Computed properties of Ta4CN (C2/m)

The starting structure is a calculated one from the Alexandria database (agm005823514).

Method
Structure relaxed by r2SCAN in our DFT code. Relaxed separately: PBEsol (our DFT code).

Computing times, on virtual CPUs of a shared AMD EPYC server
Method | k-points | One run
r2SCAN (our DFT code) | 11×7×11 | 1.8 min on 1 CPU
PBEsol (our DFT code) | 11×7×11 | 68 s on 1 CPU
MS-PBEl (VASP) | 11×7×11 | not given
revTPSS (VASP) | 11×7×11 | not given
HSE06 (our DFT code) | 9×6×9 | 69 s on 4 CPUs
One run is the wall time to compute the 6-atom cell from scratch, at fixed geometry with those k-points, plus any analysis of its bands, orbitals and charges, which differs between methods.

The formation energy's elemental references include diamond-cubic C. The plasma energy is the unscreened one, from the bands' slopes on the Fermi surface, which was sampled on a fine grid of its own, and not on the k-mesh. It is not the plasmon's energy, which is shifted by transitions between bands. Among metals that have been measured, Drude fits to optical data mostly come within 10% of such values for simple and noble metals. They are up to about 40% lower for transition metals and their compounds, and lower still for strongly correlated ones. The mean over directions is a root mean square. Spin-orbit coupling can matter with Ta: in tests on metals with 5d elements, it lowered the plasma energy by 5% typically and 17% at most. The resistivity is only the part that phonons cause in a perfect, ordered crystal, by the Boltzmann equation with harmonic phonons and no thermal expansion. In tests, half of 74 compounds measured 1.1 to 2 times r2SCAN's value, or 1.2 to 2.1 times PBEsol's, in part from their defects. A quarter measured more, carbides often several times as much, and a few about a third less than was computed. Spin-orbit coupling is left out, and can matter with Ta: in tests with Ta, W, Re, Ir and Pt, leaving it out put the resistivity 4 to 36% low. The mean over directions is the inverse of the mean conductivity, and is near a polycrystal's value.

Structure
Monoclinic, C2/m (No. 12), with a = 11.164 Å, b = 3.100 Å, c = 5.369 Å, β = 118.7°
C 2a (0, 0, 0)
N 2d (0, 1/2, 1/2)
Ta 4i (0.1275, 0, 0.796), 4i (0.6265, 0, 0.293)

Properties
Property | r2SCAN | PBEsol
Formation energy (eV/atom) | −0.841 | −0.823
Volume per atom (Å³) | 13.58 | 13.40
Resistivity from phonons at 300 K (mean over directions), in μΩ cm | 16.8 | 15.5
Drude plasma energy (mean over directions), in eV | 5.55 | 5.35

It has no band gap in r2SCAN, and the states at the Fermi level are mainly Ta d. It has none in HSE06 either.

Stability
At 0 K, r2SCAN finds no imaginary vibration in a supercell of 192 atoms.